Crystal record: Mo5RuPtAl (Pmm2)

The starting structure is that of Mo3Al (Pm-3n), with 1/2 of the Al replaced by Pt and 1/6 of the Mo replaced by Ru in one ordered arrangement.

PBEsol: plane-wave DFT, gave the structure
HSE06: hybrid DFT, relaxed for itself

Computing times, on virtual CPUs of a shared AMD EPYC server
Method | k-points | One run
PBEsol | 7×7×7 | 50 s on 1 CPU
r2SCAN | 7×7×7 | 84 s on 1 CPU
HSE06 | 6×6×6 | 89 s on 4 CPUs
HISS | 6×6×6 | 86 s on 4 CPUs
One run is the wall time to compute the 8-atom cell from scratch, at fixed geometry with those k-points, plus any analysis of its bands, orbitals and charges, which differs between methods.

The resistivity is only the part that phonons cause in a perfect, ordered crystal, by the Boltzmann equation with harmonic phonons and no thermal expansion. In tests, half of 74 compounds measured 1.1 to 2 times r2SCAN's value, or 1.2 to 2.1 times PBEsol's, in part from their defects. A quarter measured more, carbides often several times as much, and a few about a third less than was computed. Spin-orbit coupling is left out, and can matter with Pt: in tests with Ta, W, Re, Ir and Pt, leaving it out put the resistivity 4 to 36% low. With a mean free path under about 3 nm a real metal's resistivity begins to saturate. That is left out, and may be why PBEsol puts titanium's and vanadium's about 25% high. The mean over directions is the inverse of the mean conductivity, and is near a polycrystal's value. HSE06 tends to make a metal's bands too wide and its moments too large, so a GGA is often nearer to measurement.

The crystal is orthorhombic (Pmm2). Its primitive cell in extended XYZ format, in Å:
8
Lattice="4.9114 0 0 0 4.8925 0 0 0 4.9448" pbc="T T T"
Al 0 0 4.914
Mo 2.456 1.203 4.93
Mo 2.456 3.689 4.93
Mo 1.206 0 2.441
Mo 3.706 0 2.441
Mo 0 2.446 1.25
Ru 0 2.446 3.789
Pt 2.456 2.446 2.501

At 0 K, PBEsol finds no imaginary vibration in a supercell of 216 atoms, though r2SCAN in a DFT program finds an imaginary vibration in a supercell of 144 atoms, which may only come from too few k-points.

Property | Method and value
Formation energy (eV/atom) | PBEsol gives −0.184, HSE06 gives −0.179
Volume per atom (Å³) | PBEsol gives 14.85, HSE06 gives 14.89
Resistivity from phonons at 300 K (mean over directions), in μΩ cm | PBEsol gives 70.9
Bulk modulus (GPa) | PBEsol gives 271

It has no band gap in PBEsol, and the states at the Fermi level are mainly Mo d. It has none in HSE06 or HISS either.